Relaxed structures: Zr3Ti3GaSb2

In Zr3Ti3GaSb2, one Sb atom in 6 was replaced by Pb or Bi. All runs used one cell of 27 atoms, in which the atoms and the lattice relaxed.

Zr3Ti3GaSb2 (P-62m), relaxed in HSE06:
{"group": "P-62m", "cell": {"a": 7.208, "c": 3.941}, "sites": [["Ga", "1b", 0, 0, 0.5], ["Sb", "2c", "1/3", "2/3", 0], ["Ti", "3f", 0, 0.7694, 0], ["Zr", "3g", 0, 0.3987, 0.5]]}

Pb substituting for Sb in Zr3Ti3GaSb2 (P-62m), 1 in 6, relaxed in r2SCAN:
{"group": "R3", "cell": {"a": 12.597, "c": 11.812}, "sites": [["Ga", "9b", 0.0002, 0.6675, 0.6666], ["Pb", "3a", 0, 0, 0.1667], ["Sb", "3a", 0, 0, 0.4996], ["Sb", "3a", 0, 0, 0.8338], ["Sb", "9b", 0.0008, 0.3338, 0.8334], ["Ti", "9b", 0.076, 0.5895, 0.8332], ["Ti", "9b", 0.0769, 0.8214, 0.8337], ["Ti", "9b", 0.0775, 0.589, 0.1662], ["Zr", "9b", 0.2, 0.4645, 0.6657], ["Zr", "9b", 0.2002, 0.0674, 0.6667], ["Zr", "9b", 0.2003, 0.4645, 0.0011]]}

Pb substituting for Sb in Zr3Ti3GaSb2 (P-62m), 1 in 6, relaxed in PBEsol:
{"group": "R3", "cell": {"a": 12.537, "c": 11.57}, "sites": [["Ga", "9b", 0, 0.6676, 0.9999], ["Pb", "3a", 0, 0, 0.5001], ["Sb", "3a", 0, 0, 0.1673], ["Sb", "3a", 0, 0, 0.8327], ["Sb", "9b", 0.0009, 0.3339, 0.1667], ["Ti", "9b", 0.0771, 0.5883, 0.1664], ["Ti", "9b", 0.0781, 0.8237, 0.1672], ["Ti", "9b", 0.0788, 0.5878, 0.4995], ["Zr", "9b", 0.1997, 0.4645, 0.9988], ["Zr", "9b", 0.1998, 0.4644, 0.3347], ["Zr", "9b", 0.1999, 0.0668, 0]]}

Pb substituting for Sb in Zr3Ti3GaSb2 (P-62m), 1 in 6, relaxed in HSE06:
{"group": "R3", "cell": {"a": 12.495, "c": 11.894}, "sites": [["Ga", "9b", 0.0002, 0.6675, 0], ["Pb", "3a", 0, 0, 0.5], ["Sb", "3a", 0, 0, 0.1669], ["Sb", "3a", 0, 0, 0.8331], ["Sb", "9b", 0.0008, 0.3338, 0.1667], ["Ti", "9b", 0.0748, 0.5905, 0.1667], ["Ti", "9b", 0.0759, 0.8193, 0.1671], ["Ti", "9b", 0.0765, 0.59, 0.4995], ["Zr", "9b", 0.2001, 0.4647, 0.999], ["Zr", "9b", 0.2003, 0.0675, 0], ["Zr", "9b", 0.2004, 0.4646, 0.3344]]}

Bi substituting for Sb in Zr3Ti3GaSb2 (P-62m), 1 in 6, relaxed in r2SCAN:
{"group": "R3", "cell": {"a": 12.585, "c": 11.842}, "sites": [["Bi", "3a", 0, 0, 0.1667], ["Ga", "9b", 0.0002, 0.6675, 0.6667], ["Sb", "3a", 0, 0, 0.4999], ["Sb", "3a", 0, 0, 0.8334], ["Sb", "9b", 0.0009, 0.3338, 0.8333], ["Ti", "9b", 0.0748, 0.5888, 0.8333], ["Ti", "9b", 0.0768, 0.8212, 0.8337], ["Ti", "9b", 0.0773, 0.5891, 0.1663], ["Zr", "9b", 0.1997, 0.4642, 0.6649], ["Zr", "9b", 0.1999, 0.4641, 0.0018], ["Zr", "9b", 0.2004, 0.0675, 0.6666]]}

Bi substituting for Sb in Zr3Ti3GaSb2 (P-62m), 1 in 6, relaxed in PBEsol:
{"group": "R3", "cell": {"a": 12.501, "c": 11.652}, "sites": [["Bi", "3a", 0, 0, 0.1667], ["Ga", "9b", 0.0002, 0.6677, 0.6667], ["Sb", "3a", 0, 0, 0.4999], ["Sb", "3a", 0, 0, 0.8333], ["Sb", "9b", 0.001, 0.3339, 0.8333], ["Ti", "9b", 0.0755, 0.5879, 0.8333], ["Ti", "9b", 0.0777, 0.8229, 0.8338], ["Ti", "9b", 0.0782, 0.5882, 0.1663], ["Zr", "9b", 0.1993, 0.4645, 0.6648], ["Zr", "9b", 0.1996, 0.4643, 0.0019], ["Zr", "9b", 0.2, 0.4666, 0.3332]]}

Bi substituting for Sb in Zr3Ti3GaSb2 (P-62m), 1 in 6, relaxed in HSE06:
{"group": "R3", "cell": {"a": 12.51, "c": 11.845}, "sites": [["Bi", "3a", 0, 0, 0.1667], ["Ga", "9b", 0.0002, 0.6675, 0.6667], ["Sb", "3a", 0, 0, 0.4999], ["Sb", "3a", 0, 0, 0.8334], ["Sb", "9b", 0.0009, 0.3338, 0.8333], ["Ti", "9b", 0.0744, 0.5893, 0.8333], ["Ti", "9b", 0.0763, 0.8202, 0.8337], ["Ti", "9b", 0.0768, 0.5896, 0.1663], ["Zr", "9b", 0.1997, 0.4644, 0.665], ["Zr", "9b", 0.1999, 0.4642, 0.0017], ["Zr", "9b", 0.2003, 0.0674, 0.6666]]}
